Relaxed structures: LaPt2Si2

Films of LaPt2Si2 with (100) faces were cut to different thicknesses. Each has the bulk's composition, and bare surfaces. Indices refer to the conventional cell of the ordered crystal (P4/nmm). The in-plane lattice was held at the bulk's, and all atoms relaxed.

LaPt2Si2 (P4/nmm), relaxed in PBE (GPAW):
{"group": "P4/nmm", "origin": 2, "cell": {"a": 4.33, "c": 9.906}, "sites": [["La", "2c", 0.25, 0.25, 0.2572], ["Pt", "2a", 0.25, 0.75, 0], ["Pt", "2c", 0.25, 0.25, 0.62], ["Si", "2b", 0.25, 0.75, 0.5], ["Si", "2c", 0.25, 0.25, 0.8707]]}

The (100) surface of LaPt2Si2 (P4/nmm), 4.3 Å film, relaxed in PBE (GPAW):
10
Lattice="4.3304 0 0 0 9.9064 0 0 0 15.1612" pbc="T T F"
Si 2.165 4.962 6.369
Si 0 8.616 6.48
La 0 2.605 6.585
Pt 0 6.16 6.61
Pt 2.165 9.631 6.729
Pt 0 0.276 8.433
Pt 2.165 3.746 8.551
La 2.165 7.301 8.576
Si 2.165 1.29 8.681
Si 0 4.945 8.792

The (100) surface of LaPt2Si2 (P4/nmm), 6.5 Å film, relaxed in PBE (GPAW):
15
Lattice="4.3304 0 0 0 9.9064 0 0 0 17.3223" pbc="T T F"
Si 2.165 4.937 6.425
La 0 2.509 6.477
Si 0 8.729 6.484
Pt 0 6.139 6.601
Pt 2.165 9.797 6.719
Pt 0 0.113 8.661
Si 2.165 1.356 8.661
Pt 2.165 3.753 8.661
Si 0 4.863 8.661
La 2.165 7.398 8.661
Pt 2.165 9.797 10.603
Pt 0 6.139 10.721
La 0 2.509 10.845
Si 0 8.729 10.839
Si 2.165 4.937 10.897

The (100) surface of LaPt2Si2 (P4/nmm), 8.6 Å film, relaxed in PBE (GPAW):
20
Lattice="4.3304 0 0 0 9.9064 0 0 0 19.4835" pbc="T T F"
Si 2.165 4.95 6.406
Pt 0 6.179 6.531
Si 0 8.764 6.49
La 0 2.531 6.551
Pt 2.165 9.832 6.771
Si 0 4.939 8.631
La 2.165 7.359 8.596
Pt 0 0.044 8.717
Si 2.165 1.356 8.742
Pt 2.165 3.778 8.662
Si 0 8.551 10.741
Pt 0 6.128 10.821
Pt 2.165 9.863 10.767
La 0 2.547 10.887
Si 2.165 4.968 10.853
Pt 0 0.074 12.713
La 2.165 7.376 12.932
Si 2.165 1.142 12.994
Pt 2.165 3.727 12.953
Si 0 4.956 13.078
